Zr2TiGe2 (P4/mbm)

The starting structure is a calculated one from the Alexandria database (agm003024601).

r2SCAN: meta-GGA DFT (our DFT code), gave the structure
HSE06: hybrid DFT (our DFT code), at the r2SCAN geometry
PBEsol: plane-wave DFT (our DFT code), relaxed for itself
PET-MAD-S 1.6: machine-learned potential, relaxed for itself

Computing times, on virtual CPUs of a shared AMD EPYC server
Method | k-points | One run
r2SCAN (our DFT code) | 4×4×8 | 56 s on 1 CPU
r2SCAN (VASP) | 4×4×8 | not given
PBEsol (our DFT code) | 4×4×8 | 33 s on 1 CPU
OFR2 (VASP) | 4×4×8 | not given
r2SCAN+SOC (our DFT code) | 4×4×8 | 63 s on 2 CPUs
HSE06 (our DFT code) | 4×4×8 | 74 s on 4 CPUs
PET-MAD-S 1.6 | n/a | under 1 s on 1 CPU
One run is the wall time to compute the 10-atom cell from scratch, at fixed geometry with those k-points, plus any analysis of its bands, orbitals and charges, which differs between methods.

HSE06 tends to make a metal's bands too wide and its moments too large, so a GGA is often nearer to measurement. The density of states is a broadened average over interpolated bands, and can be 20% or more from the value at the Fermi level itself.

Tetragonal, P4/mbm (No. 127), with a = 6.967 Å, c = 3.803 Å
Ti 2b (0, 0, 1/2)
Ge 4h (0.132, 0.368, 1/2)
Zr 4g (0.329, 0.171, 0)

Property | r2SCAN | HSE06 | PBEsol | PET-MAD-S 1.6
Formation energy (eV/atom) | −0.848 | n/a | −0.853 | −0.857
Volume per atom (Å³) | 18.45 | n/a | 17.96 | 18.51
Bulk modulus (GPa) | n/a | n/a | 139 | 110
Density of states at E_F (states/eV per atom) | 0.90 | 0.62 | 1.00 | n/a
Shear modulus (GPa) | n/a | n/a | 89 | 73
Debye temperature from elasticity (K) | n/a | n/a | 451 | 411
Highest phonon at Γ (cm⁻¹) | n/a | n/a | 271 | 251

It has no band gap in r2SCAN, and the states at the Fermi level are mainly Ti d and Zr d. It has none in HSE06 either.

At 0 K, PBEsol finds no imaginary vibration at the zone centre.